Magnetic moments of Li8Cu3Co2O10 (Cm)

The starting structure is that of Na8Cu5O10 (Cm), with the Cu on one of its sites replaced by Co, and Na replaced by Li.

Method
VASP relaxed the atoms and the lattice in PBE+U, with PBE PAW potentials (Li_sv, O, Co, Cu), a 520 eV cutoff, Gaussian smearing of 0.05 eV, U = 3.32 eV on Co d and 4×4×5 k-points along the computed cell's own vectors. r2SCAN was run once at that geometry, with no U, from the same starting spins. The spins are collinear and spin–orbit coupling is left out, so no moment has an orbital part. An atom's moment is the part within a sphere round it, so the atoms' moments needn't add up to the cell's. In a test, such moments on V to Ni lay typically 0.2 to 0.4 μB from measured ordered moments. In a test, a search of spin orders like the one below ended with antiparallel spins for three in four known antiferromagnets, and with parallel ones for seven in eight ferromagnets.

Computing times, on virtual CPUs of a shared Intel Xeon server
Method | k-points | Work | Runs | Total CPU time
PBE+U (VASP) | 4×4×5 | 1 cell of 23 atoms, relaxed | 13 | 29 h
r2SCAN (VASP) | 4×4×5 | 1 cell of 23 atoms, fixed geometry | 1 | 2.2 h
A total includes any relaxation, mostly from another method's geometry, and further runs for band edges, spin states, other properties or references, whose cells and meshes can differ.

The PBE+U formation energy is against the pure elements, each relaxed by the same method but with no U on Co. It includes the fitted corrections of Wang et al. (2021) that the Materials Project uses: −0.687 eV for each O and −1.638 eV for each Co. In a test on known compounds, such values lay typically 0.05 eV per atom from measured enthalpies, and over 0.18 in one case of ten. It doesn't show whether the crystal is stable against other compounds.

Structure
The crystal is monoclinic (Cm). Its 23-atom cell in extended XYZ format, in Å:
23
Lattice="3.3791 -6.8925 0.0055 3.3791 6.8925 0.0055 -1.7256 0 5.02" pbc="T T T"
Li 2.913 1.625 3.132
Li -0.05 1.62 3.374
Li 1.721 0 4.46
Li 1.349 -3.786 4.077
Li 2.913 -1.625 3.132
Li -0.05 -1.62 3.374
Li 1.349 3.786 4.077
Li 4.692 0 4.201
O 1.412 2.722 2.445
O 1.878 0 2.497
O 4.868 1.365 0.06
O 4.868 -1.365 0.06
O 3.099 -3.975 4.912
O 1.412 -2.722 2.445
O -0.18 0 4.696
O 4.848 1.547 2.676
O 3.099 3.975 4.912
O 4.848 -1.547 2.676
Co 4.821 2.763 1.265
Co 4.821 -2.763 1.265
Cu 1.516 1.348 1.083
Cu 1.516 -1.348 1.083
Cu 4.915 0 1.459

Spin moments in μB, in the same order of atoms:
PBE+U: 0.00 0.00 0.00 0.00 0.00 0.00 0.00 0.00 0.07 0.18 −0.07 −0.13 0.07 0.12 0.15 −0.05 0.12 −0.10 1.87 −1.85 0.51 0.52 −0.50
r2SCAN: 0.00 0.00 0.00 0.00 0.00 0.00 0.00 0.00 0.05 0.18 −0.06 −0.16 0.04 0.15 0.15 −0.04 0.15 −0.12 1.78 −1.77 0.58 0.59 −0.58

Results
Net spin moment of the 23-atom cell: PBE+U gives 1.00 μB, r2SCAN gives 1.01 μB
Formation energy: PBE+U gives −1.660 eV/atom
Volume: PBE+U gives 10.17 Å³ per atom

In PBE+U the state given has antiparallel spins that don't cancel, and a gap at the computed k-points. Its spins started with sizes of 0.6 μB on Co and 1 μB on some of the Cu. The crystal was first relaxed from a start with parallel spins, and two other patterns of signs were then tried at that geometry. The lower lay 34 meV per atom of Co or Cu below the first state, so it was relaxed in its turn and is the one given. The first had parallel spins, with a net moment of 6.00 μB for this cell. An order that wasn't tried may lie lower. The relaxation kept the symmetry of the atoms and their starting spins. Any distortions of under 0.02 Å were then averaged out.